Relaxed structures: HfO2

A uniaxial stress strained HfO2 along [001]. Positive strain is tensile. The atoms and the rest of the lattice relaxed, so that the only stress is the imposed one.

HfO2 (P42/nmc), -2% uniaxial strain along [001], relaxed in PBEsol (Quantum ESPRESSO):
{"group": "P4_2/nmc", "origin": 2, "cell": {"a": 3.573, "c": 5.042}, "sites": [["Hf", "2b", 0.25, 0.75, 0.75], ["O", "4d", 0.25, 0.25, 0.4597]]}

HfO2 (P42/nmc), -1% uniaxial strain along [001], relaxed in PBEsol (Quantum ESPRESSO):
{"group": "P4_2/nmc", "origin": 2, "cell": {"a": 3.569, "c": 5.093}, "sites": [["Hf", "2b", 0.25, 0.75, 0.75], ["O", "4d", 0.25, 0.25, 0.4565]]}

HfO2 (P42/nmc), +1% uniaxial strain along [001], relaxed in PBEsol (Quantum ESPRESSO):
{"group": "P4_2/nmc", "origin": 2, "cell": {"a": 3.561, "c": 5.196}, "sites": [["Hf", "2b", 0.25, 0.75, 0.75], ["O", "4d", 0.25, 0.25, 0.4504]]}

HfO2 (P42/nmc), +2% uniaxial strain along [001], relaxed in PBEsol (Quantum ESPRESSO):
{"group": "P4_2/nmc", "origin": 2, "cell": {"a": 3.557, "c": 5.248}, "sites": [["Hf", "2b", 0.25, 0.75, 0.75], ["O", "4d", 0.25, 0.25, 0.4475]]}

HfO2 (P42/nmc), +2% uniaxial strain along [001], other dimensions held, relaxed in PBEsol (Quantum ESPRESSO):
{"group": "P4_2/nmc", "origin": 2, "cell": {"a": 3.565, "c": 5.248}, "sites": [["Hf", "2b", 0.25, 0.75, 0.75], ["O", "4d", 0.25, 0.25, 0.447]]}
